Relaxed structures: SnSiGe2

One point defect at a time was put into SnSiGe2: Ge-on-Si antisite (site 2 of 4); Sn-on-Si antisite (site 2 of 4). The perfect cell has 32 atoms. Its lattice was held, and the atoms relaxed.

SnSiGe2 (Cm), relaxed in HSE06:
{"group": "Cm", "cell": {"a": 26.991, "b": 4.117, "c": 7.155, "beta": 95.39}, "sites": [["Ge", "2a", 0.0248, 0, 0.3577], ["Ge", "2a", 0.0371, 0.5, 0.8331], ["Ge", "2a", 0.1547, 0, 0.7318], ["Ge", "2a", 0.1579, 0.5, 0.2058], ["Ge", "2a", 0.2779, 0, 0.1121], ["Ge", "2a", 0.2847, 0.5, 0.5718], ["Ge", "2a", 0.4021, 0.5, 0.945], ["Ge", "2a", 0.4097, 0, 0.4915], ["Si", "2a", 0.0001, 0.5, 0.511], ["Si", "2a", 0.1271, 0.5, 0.8759], ["Si", "2a", 0.2483, 0.5, 0.2487], ["Si", "2a", 0.3752, 0.5, 0.6163], ["Sn", "2a", 0.1226, 0, 0.3744], ["Sn", "2a", 0.2522, 0, 0.749], ["Sn", "2a", 0.3752, 0, 0.133], ["Sn", "2a", 0.4995, 0.5, 0.9929]]}

SnSiGe2 (started in Cm), relaxed in PBEsol:
32
Lattice="-0.0001 8.2222 0 -0.6456 -4.1111 7.1062 13.4584 -2.0557 -0.0374" pbc="T T T"
Sn 0.012 0 0.056
Sn 0.012 4.111 0.056
Ge 2.609 0 0.387
Ge 2.609 4.111 0.387
Si 9.946 -0.001 0.855
Si 9.946 4.11 0.855
Ge 12.339 0 1.151
Ge 12.339 4.111 1.151
Sn 6.497 2.056 1.767
Sn 6.497 6.167 1.767
Ge 9.117 -2.056 1.879
Ge 9.116 2.055 1.879
Si 3.113 0 2.723
Si 3.113 4.111 2.723
Ge 5.515 0 3.036
Ge 5.515 4.111 3.036
Si 13.135 0 3.434
Si 13.135 4.111 3.434
Ge 2.094 -2.056 3.593
Ge 2.094 2.055 3.593
Sn 9.759 -2.055 4.42
Sn 9.759 2.056 4.42
Ge 12.387 -2.056 4.528
Ge 12.387 2.055 4.528
Si 6.293 -4.111 5.324
Si 6.293 0 5.324
Ge 8.696 -4.111 5.62
Ge 8.696 0.001 5.62
Sn 2.795 -2.056 6.141
Sn 2.795 2.055 6.141
Ge 5.407 -2.056 6.287
Ge 5.407 2.055 6.287

SnSiGe2 (started in Cm), relaxed in r2SCAN:
32
Lattice="0 8.2311 0 -0.6504 -4.1155 7.1212 13.4931 -2.0578 -0.0434" pbc="T T T"
Sn 0.008 0 0.048
Sn 0.008 4.116 0.048
Ge 2.606 0 0.387
Ge 2.606 4.115 0.387
Si 9.98 0 0.852
Si 9.98 4.115 0.852
Ge 12.378 0 1.148
Ge 12.378 4.116 1.148
Sn 6.522 2.058 1.768
Sn 6.522 6.173 1.768
Ge 9.143 -2.058 1.878
Ge 9.143 2.057 1.878
Si 3.118 0 2.723
Si 3.118 4.116 2.723
Ge 5.528 0 3.034
Ge 5.528 4.116 3.034
Si 13.172 0 3.436
Si 13.172 4.115 3.436
Ge 2.103 -2.058 3.612
Ge 2.103 2.058 3.612
Sn 9.776 -2.057 4.424
Sn 9.776 2.058 4.424
Ge 12.408 -2.058 4.528
Ge 12.408 2.058 4.528
Si 6.303 -4.116 5.329
Si 6.303 0 5.329
Ge 8.712 -4.115 5.628
Ge 8.712 0 5.628
Sn 2.804 -2.058 6.165
Sn 2.804 2.058 6.165
Ge 5.418 -2.058 6.302
Ge 5.418 2.058 6.302

A neutral Ge-on-Si antisite (site 2 of 4) in SnSiGe2 (Cm), 32-atom cell, relaxed in HSE06:
32
Lattice="0 8.2334 0 -0.6496 -4.1167 7.1254 13.4954 -2.0583 -0.0416" pbc="T T T"
Sn 0.009 -0.001 0.048
Sn 0.001 4.118 0.043
Ge 2.605 -0.001 0.382
Ge 2.595 4.117 0.355
Si 9.996 -0.001 0.856
Si 9.98 4.117 0.853
Ge 12.381 4.117 1.148
Ge 12.391 0 1.15
Sn 6.532 -2.049 1.763
Sn 6.534 2.05 1.765
Ge 9.148 -2.055 1.878
Ge 9.151 2.054 1.881
Si 3.115 0 2.723
Ge 3.124 4.117 2.734
Ge 5.528 0 3.034
Ge 5.586 4.117 3.036
Si 13.164 -0.005 3.445
Si 13.16 4.122 3.443
Ge 2.085 -2.028 3.631
Ge 2.087 2.028 3.631
Sn 9.764 -2.058 4.425
Sn 9.777 2.058 4.427
Ge 12.388 -2.058 4.535
Ge 12.407 2.058 4.536
Si 6.317 -4.118 5.341
Si 6.301 0.001 5.332
Ge 8.724 -4.118 5.639
Ge 8.712 0.002 5.631
Sn 2.804 -2.059 6.167
Sn 2.805 2.059 6.166
Ge 5.418 -2.059 6.307
Ge 5.416 2.059 6.306

A neutral Ge-on-Si antisite (site 2 of 4) in SnSiGe2 (Cm), 32-atom cell, relaxed in PBEsol:
32
Lattice="-0.0001 8.2222 0 -0.6456 -4.1111 7.1062 13.4584 -2.0557 -0.0374" pbc="T T T"
Sn 0.007 4.112 0.048
Sn 0.014 -0.002 0.056
Ge 2.608 -0.002 0.385
Ge 2.599 4.11 0.361
Si 9.962 0.001 0.858
Si 9.944 4.113 0.853
Ge 12.348 0 1.152
Ge 12.335 4.11 1.15
Sn 6.507 -2.046 1.76
Sn 6.508 2.043 1.762
Ge 9.121 -2.05 1.874
Ge 9.124 2.053 1.877
Si 3.109 0.002 2.721
Ge 3.121 4.113 2.736
Ge 5.51 -0.002 3.039
Ge 5.574 4.11 3.038
Si 13.125 -0.006 3.437
Si 13.12 4.115 3.436
Ge 2.073 -2.022 3.608
Ge 2.076 2.026 3.608
Sn 9.744 -2.055 4.417
Sn 9.758 2.056 4.419
Ge 12.365 -2.056 4.527
Ge 12.385 2.054 4.529
Si 6.307 -4.112 5.332
Si 6.29 0.001 5.325
Ge 8.704 -4.113 5.629
Ge 8.69 0.003 5.62
Sn 2.795 -2.057 6.139
Sn 2.795 2.053 6.138
Ge 5.407 -2.058 6.286
Ge 5.405 2.057 6.284

A neutral Ge-on-Si antisite (site 2 of 4) in SnSiGe2 (Cm), 32-atom cell, relaxed in r2SCAN:
32
Lattice="0 8.2311 0 -0.6504 -4.1155 7.1212 13.4931 -2.0578 -0.0434" pbc="T T T"
Sn 0.009 -0.001 0.048
Sn 0.001 4.117 0.042
Ge 2.605 -0.001 0.385
Ge 2.596 4.116 0.358
Si 9.993 0 0.854
Si 9.978 4.116 0.85
Ge 12.386 0 1.148
Ge 12.375 4.116 1.146
Sn 6.53 -2.049 1.762
Sn 6.531 2.049 1.765
Ge 9.147 -2.054 1.874
Ge 9.15 2.054 1.877
Si 3.113 0 2.722
Ge 3.123 4.116 2.733
Ge 5.523 0 3.035
Ge 5.582 4.116 3.036
Si 13.162 -0.005 3.439
Si 13.158 4.12 3.437
Ge 2.083 -2.028 3.626
Ge 2.085 2.028 3.627
Sn 9.762 -2.057 4.422
Sn 9.775 2.058 4.423
Ge 12.388 -2.057 4.527
Ge 12.406 2.057 4.528
Si 6.315 -4.116 5.336
Si 6.3 0 5.329
Ge 8.72 -4.117 5.636
Ge 8.707 0.002 5.628
Sn 2.804 -2.058 6.164
Sn 2.804 2.058 6.163
Ge 5.419 -2.059 6.301
Ge 5.417 2.059 6.299

A neutral Sn-on-Si antisite (site 2 of 4) in SnSiGe2 (Cm), 32-atom cell, relaxed in HSE06:
32
Lattice="0 8.2334 0 -0.6496 -4.1167 7.1254 13.4954 -2.0583 -0.0416" pbc="T T T"
Sn 0.01 -0.005 0.048
Sn 13.477 2.064 -0.018
Ge 2.57 4.119 0.252
Ge 2.602 -0.001 0.377
Si 10.039 -0.001 0.867
Si 9.978 4.117 0.851
Ge 12.376 4.118 1.147
Ge 12.419 0 1.157
Sn 6.556 -2.027 1.752
Sn 6.564 2.027 1.76
Ge 9.161 -2.042 1.867
Ge 9.174 2.042 1.877
Si 3.102 -0.001 2.722
Sn 3.151 4.117 2.743
Ge 5.517 -0.001 3.039
Ge 5.745 4.118 3.059
Si 13.135 -0.022 3.461
Si 13.119 4.139 3.453
Ge 2.026 -1.949 3.656
Ge 2.035 1.949 3.659
Sn 9.716 -2.058 4.422
Sn 9.776 2.057 4.429
Ge 12.319 -2.057 4.534
Ge 12.403 2.057 4.539
Si 6.294 0.004 5.335
Si 6.356 -4.121 5.375
Ge 8.698 0.008 5.633
Ge 8.746 -4.125 5.668
Sn 2.803 -2.065 6.15
Sn 2.804 2.066 6.151
Ge 5.419 -2.061 6.305
Ge 5.41 2.06 6.302

A neutral Sn-on-Si antisite (site 2 of 4) in SnSiGe2 (Cm), 32-atom cell, relaxed in PBEsol:
32
Lattice="-0.0001 8.2222 0 -0.6456 -4.1111 7.1062 13.4584 -2.0557 -0.0374" pbc="T T T"
Sn 13.447 2.064 -0.008
Sn 0.013 -0.005 0.057
Ge 2.575 4.114 0.259
Ge 2.604 -0.001 0.375
Si 10.01 0 0.87
Si 9.941 4.111 0.851
Ge 12.381 0.003 1.16
Ge 12.329 4.112 1.151
Sn 6.531 -2.018 1.747
Sn 6.538 2.019 1.756
Ge 9.135 -2.039 1.861
Ge 9.147 2.038 1.872
Si 3.096 -0.001 2.714
Sn 3.153 4.114 2.75
Ge 5.497 -0.001 3.046
Ge 5.744 4.113 3.06
Si 13.073 4.131 3.447
Si 13.092 -0.026 3.456
Ge 2.008 -1.941 3.632
Ge 2.02 1.942 3.635
Sn 9.691 -2.054 4.415
Sn 9.758 2.056 4.419
Ge 12.292 -2.057 4.527
Ge 12.383 2.05 4.534
Si 6.282 0.002 5.329
Si 6.348 -4.117 5.369
Ge 8.676 0.012 5.621
Ge 8.729 -4.12 5.66
Sn 2.794 -2.061 6.121
Sn 2.796 2.063 6.121
Ge 5.407 -2.061 6.283
Ge 5.398 2.057 6.279

A neutral Sn-on-Si antisite (site 2 of 4) in SnSiGe2 (Cm), 32-atom cell, relaxed in r2SCAN:
32
Lattice="0 8.2311 0 -0.6504 -4.1155 7.1212 13.4931 -2.0578 -0.0434" pbc="T T T"
Sn 0.01 -0.005 0.048
Sn 13.475 2.063 -0.021
Ge 2.571 4.118 0.252
Ge 2.602 -0.001 0.378
Si 9.976 4.116 0.848
Si 10.038 -0.001 0.865
Ge 12.371 4.116 1.146
Ge 12.414 0 1.155
Sn 6.555 -2.025 1.751
Sn 6.562 2.025 1.76
Ge 9.161 -2.042 1.862
Ge 9.173 2.041 1.872
Si 3.099 -0.001 2.72
Sn 3.15 4.116 2.743
Ge 5.511 -0.001 3.041
Ge 5.745 4.117 3.059
Si 13.117 4.138 3.447
Si 13.133 -0.023 3.455
Ge 2.022 -1.947 3.652
Ge 2.032 1.946 3.655
Sn 9.714 -2.057 4.42
Sn 9.774 2.057 4.425
Ge 12.318 -2.056 4.526
Ge 12.403 2.056 4.531
Si 6.292 0.003 5.333
Si 6.356 -4.12 5.371
Ge 8.693 0.009 5.63
Ge 8.743 -4.124 5.665
Sn 2.803 -2.064 6.146
Sn 2.803 2.065 6.147
Ge 5.419 -2.061 6.3
Ge 5.41 2.06 6.296
